Relaxed structures: TiCr2

In TiCr2, one Ti atom in 8 was replaced by Ag, Cd or In. All runs used one cell of 24 atoms, in which the atoms and the lattice relaxed.

TiCr2 (Fd-3m), relaxed in OFR2 (VASP):
{"group": "Fd-3m", "origin": 2, "cell": {"a": 6.774}, "sites": [["Cr", "16d", 0, 0, 0.5], ["Ti", "8a", 0.125, 0.125, 0.125]]}

Ag substituting for Ti in TiCr2 (Fd-3m), 1 in 8, relaxed in r2SCAN (VASP):
{"group": "P-43m", "cell": {"a": 6.81}, "sites": [["Ag", "1b", 0.5, 0.5, 0.5], ["Cr", "4e", 0.1262, 0.1262, 0.1262], ["Cr", "12i", 0.1222, 0.3739, 0.3739], ["Ti", "3d", 0, 0, 0.5], ["Ti", "4e", 0.2489, 0.2489, 0.7511]]}

Ag substituting for Ti in TiCr2 (Fd-3m), 1 in 8, relaxed in PBEsol (VASP):
{"group": "P-43m", "cell": {"a": 6.775}, "sites": [["Ag", "1b", 0.5, 0.5, 0.5], ["Cr", "4e", 0.1259, 0.1259, 0.1259], ["Cr", "12i", 0.1227, 0.3741, 0.3741], ["Ti", "3d", 0, 0, 0.5], ["Ti", "4e", 0.2488, 0.2488, 0.7512]]}

Ag substituting for Ti in TiCr2 (Fd-3m), 1 in 8, relaxed in OFR2 (VASP):
{"group": "P-43m", "cell": {"a": 6.775}, "sites": [["Ag", "1b", 0.5, 0.5, 0.5], ["Cr", "4e", 0.1261, 0.1261, 0.1261], ["Cr", "12i", 0.1225, 0.374, 0.374], ["Ti", "3d", 0, 0, 0.5], ["Ti", "4e", 0.249, 0.249, 0.751]]}

Cd substituting for Ti in TiCr2 (Fd-3m), 1 in 8, relaxed in r2SCAN (VASP):
{"group": "P-43m", "cell": {"a": 6.824}, "sites": [["Cd", "1b", 0.5, 0.5, 0.5], ["Cr", "4e", 0.1259, 0.1259, 0.1259], ["Cr", "12i", 0.1219, 0.3737, 0.3737], ["Ti", "3d", 0, 0, 0.5], ["Ti", "4e", 0.2478, 0.2478, 0.7522]]}

Cd substituting for Ti in TiCr2 (Fd-3m), 1 in 8, relaxed in PBEsol (VASP):
{"group": "P-43m", "cell": {"a": 6.79}, "sites": [["Cd", "1b", 0.5, 0.5, 0.5], ["Cr", "4e", 0.1256, 0.1256, 0.1256], ["Cr", "12i", 0.1222, 0.3738, 0.3738], ["Ti", "3d", 0, 0, 0.5], ["Ti", "4e", 0.2478, 0.2478, 0.7522]]}

Cd substituting for Ti in TiCr2 (Fd-3m), 1 in 8, relaxed in OFR2 (VASP):
{"group": "P-43m", "cell": {"a": 6.789}, "sites": [["Cd", "1b", 0.5, 0.5, 0.5], ["Cr", "4e", 0.1258, 0.1258, 0.1258], ["Cr", "12i", 0.1221, 0.3738, 0.3738], ["Ti", "3d", 0, 0, 0.5], ["Ti", "4e", 0.248, 0.248, 0.752]]}

In substituting for Ti in TiCr2 (Fd-3m), 1 in 8, relaxed in r2SCAN (VASP):
{"group": "P-43m", "cell": {"a": 6.829}, "sites": [["Cr", "4e", 0.1257, 0.1257, 0.1257], ["Cr", "12i", 0.1222, 0.374, 0.374], ["In", "1b", 0.5, 0.5, 0.5], ["Ti", "3d", 0, 0, 0.5], ["Ti", "4e", 0.2476, 0.2476, 0.7524]]}

In substituting for Ti in TiCr2 (Fd-3m), 1 in 8, relaxed in PBEsol (VASP):
{"group": "P-43m", "cell": {"a": 6.794}, "sites": [["Cr", "4e", 0.1255, 0.1255, 0.1255], ["Cr", "12i", 0.1224, 0.374, 0.374], ["In", "1b", 0.5, 0.5, 0.5], ["Ti", "3d", 0, 0, 0.5], ["Ti", "4e", 0.2475, 0.2475, 0.7525]]}

In substituting for Ti in TiCr2 (Fd-3m), 1 in 8, relaxed in OFR2 (VASP):
{"group": "P-43m", "cell": {"a": 6.793}, "sites": [["Cr", "4e", 0.1256, 0.1256, 0.1256], ["Cr", "12i", 0.1223, 0.374, 0.374], ["In", "1b", 0.5, 0.5, 0.5], ["Ti", "3d", 0, 0, 0.5], ["Ti", "4e", 0.2477, 0.2477, 0.7523]]}
